Crystal record: InB2P3 (P63/m)

InB2P3 was modelled from AlB2N3 (P63/m; itself made from BN by substitution) by replacing Al by In, then replacing N by P.

Method
Our DFT code relaxed the cell in r2SCAN+rVV10, with our DFT code's soft PAW datasets, plane waves to 500 eV, Gaussian smearing of 0.1 eV. A copy was also relaxed with rVV10 (our DFT code).

Computing times, on virtual CPUs of a shared AMD EPYC server
Method | k-points | One run
r2SCAN+rVV10 (our DFT code) | 6×6×4 | 40 s on 1 CPU
r2SCAN+rVV10 (VASP) | 6×6×4 | not given
rVV10 (our DFT code) | 6×6×4 | 24 s on 1 CPU
r2SCAN (VASP) | 6×6×4 | not given
HISS (our DFT code) | 4×4×2 | 60 s on 1 CPU
HSE06 (our DFT code) | 6×6×4 | 77 s on 4 CPUs
One run is the wall time to compute the 12-atom cell from scratch, at fixed geometry with those k-points, plus any analysis of its bands, orbitals and charges, which differs between methods.

A machine-learned potential finds that this structure, once disturbed, distorts and gains at least 79 meV per atom. The formation energy's elemental references include orthorhombic P. The density of states is a broadened average over interpolated bands, and can be 20% or more from the value at the Fermi level itself.

Structure
The crystal is hexagonal (P63/m). Its primitive cell in extended XYZ format, in Å:
12
Lattice="6.1066 0 0 -3.0533 5.2885 0 0 0 7.0597" pbc="T T T"
B 0 0 1.765
B 0 0 5.295
B 3.053 1.763 1.765
B 0 3.526 5.295
P 1.855 3.838 5.295
P 4.252 0.312 1.765
P -1.198 4.976 5.295
P 1.198 1.45 1.765
P -0.657 1.763 5.295
P 3.71 3.526 1.765
In 3.053 1.763 5.295
In 0 3.526 1.765

Properties
Formation energy (eV/atom): r2SCAN+rVV10 gives 0.122, rVV10 gives 0.162
Volume per atom (Å³): r2SCAN+rVV10 gives 19.00, rVV10 gives 19.68
Bulk modulus (GPa): rVV10 gives 58
Density of states within 0.4 eV of E_F (states/eV per atom): r2SCAN+rVV10 gives 0.15, rVV10 gives 0.16

It has no band gap in r2SCAN+rVV10, and the states at the Fermi level are mainly P p. It has none in HSE06 either.

Stability
At 0 K, rVV10 finds it unstable, with imaginary vibration at the zone centre (down to 55i cm⁻¹). In r2SCAN+rVV10 it is unstable against its elements.